Ti2TaGe2Si4 (C222)

This crystal was built from Ti2MoGe2Si4 (C222; itself made from Ti2MoSi6 by substitution) by replacing Mo by Ta.

We optimised the atoms and lattice with plane-wave r2SCAN in our DFT code, keeping the symmetry. For comparison we relaxed it with the hybrid HSE06 (our DFT code) and PBEsol (our DFT code).

Computing times, on virtual CPUs of a shared AMD EPYC server
Method | k-points | One run
r2SCAN (our DFT code) | 8×8×5 | 91 s on 1 CPU
PBEsol (our DFT code) | 8×8×5 | 59 s on 1 CPU
revTPSS (VASP) | 8×8×5 | not given
HSE06 (our DFT code) | 8×8×5 | 83 s on 6 CPUs
HSEsol (our DFT code) | 8×8×5 | 96 s on 6 CPUs
PBEsol+DMFT (w2dynamics) | 8×8×6 | not given
One run is the wall time to compute the 9-atom cell from scratch, at fixed geometry with those k-points, plus any analysis of its bands, orbitals and charges, which differs between methods. DMFT's k-points and times are for primitive cells, which can have fewer atoms, and one run covers its bands and all the iterations of its loop.

The resistivity is only the part that phonons cause in a perfect, ordered crystal, by the Boltzmann equation with harmonic phonons and no thermal expansion. In tests, half of 74 compounds measured 1.1 to 2 times r2SCAN's value, or 1.2 to 2.1 times PBEsol's, in part from their defects. A quarter measured more, carbides often several times as much, and a few about a third less than was computed. Spin-orbit coupling is left out, and can matter with Ta: in tests with Ta, W, Re, Ir and Pt, leaving it out put the resistivity 4 to 36% low. The mean over directions is the inverse of the mean conductivity, and is near a polycrystal's value. HSE06 tends to make a metal's bands too wide and its moments too large, so a GGA is often nearer to measurement.

data_Ti2TaGe2Si4
_symmetry_space_group_name_H-M 'C222'
_symmetry_Int_Tables_number 21
_cell_length_a 4.805
_cell_length_b 8.312
_cell_length_c 6.624
_cell_angle_alpha 90
_cell_angle_beta 90
_cell_angle_gamma 90
loop_
_atom_site_label
_atom_site_fract_x
_atom_site_fract_y
_atom_site_fract_z
Si1 0.2407 0.0783 0.6614
Ti1 0.25 0.25 0.3361
Ge1 0 0.1654 0
Ta1 0 0.5 0

Property | Method and value
Formation energy (eV/atom) | r2SCAN gives −0.433, HSE06 gives −0.493, PBEsol gives −0.568
Volume per atom (Å³) | r2SCAN gives 14.70, HSE06 gives 14.60, PBEsol gives 14.51
Resistivity from phonons at 300 K (mean over directions), in μΩ cm | r2SCAN gives 14.3, PBEsol gives 13.9
Bulk modulus (GPa) | PBEsol gives 160

It has no band gap in r2SCAN. It has none in HSE06 or HSEsol either. Dynamical mean-field theory (PBEsol+DMFT in w2dynamics; U = 3.7 eV and J = 0.57 eV on Ti d) describes the paramagnet at 600 K. Such results depend on U and J. The paramagnet is a Fermi liquid. It has a mass enhancement of 1.1 and no large unscreened d moment.

At 0 K, r2SCAN finds no imaginary vibration in a supercell of 162 atoms.